TiNiCo2Si2 (Pmc21)

This crystal was built from TiCoSi (Pnma) by making a 1 + 1 superlattice of Ti and Ni (010) planes (on the ordered crystal's own axes).

Method
We optimised the atoms and lattice with plane-wave PBEsol in VASP, keeping the symmetry. We then ran r2SCAN (VASP) on the result. For comparison we relaxed it with the machine-learned potential PET-OMat-S.

Computing times, on virtual CPUs of a shared server
Method | k-points | One run
PBEsol (VASP) | 9×5×5 | 4.7 min on 1 CPU
r2SCAN (VASP) | 9×5×5 | 6.6 min on 4 CPUs
PET-OMat-S | n/a | under 1 s on 1 CPU
One run is the wall time to compute the 12-atom cell from scratch, at fixed geometry with those k-points, plus any analysis of its bands, orbitals and charges, which differs between methods.

The density of states is a broadened average over interpolated bands, and can be 20% or more from the value at the Fermi level itself. The properties listed below are for a state with no moment on Co or Ni.

Structure
The crystal is orthorhombic (Pmc21). Its primitive cell in extended XYZ format, in Å:
12
Lattice="0 0 -3.5689 0 -5.9105 0 -6.7171 0 0" pbc="T T T"
Si -0.964 -1.653 -0.892
Si -4.11 -1.341 -2.677
Si -2.395 -4.608 -0.892
Si -5.966 -4.297 -2.677
Ni -1.108 -5.777 -2.677
Ni -2.251 -2.822 -2.677
Ti -4.51 -3.134 -0.892
Ti -5.566 -0.178 -0.892
Co -6.305 -2.032 -2.677
Co -0.39 -3.794 -0.892
Co -3.771 -4.988 -2.677
Co -2.968 -0.839 -0.892

Properties
Method | Formation energy (eV/atom) | Volume per atom (Å³) | Bulk modulus (GPa) | Density of states within 0.4 eV of E_F (states/eV per atom)
PBEsol | −0.661 | 11.81 | n/a | 0.76
PET-OMat-S | −0.598 | 12.18 | 183 | n/a
r2SCAN | n/a | n/a | n/a | 0.69

It has no band gap in PBEsol, and the states at the Fermi level are mainly Co d and Ti d.

Stability
At 0 K, PET-OMat-S finds no imaginary vibration in a supercell of 24 atoms.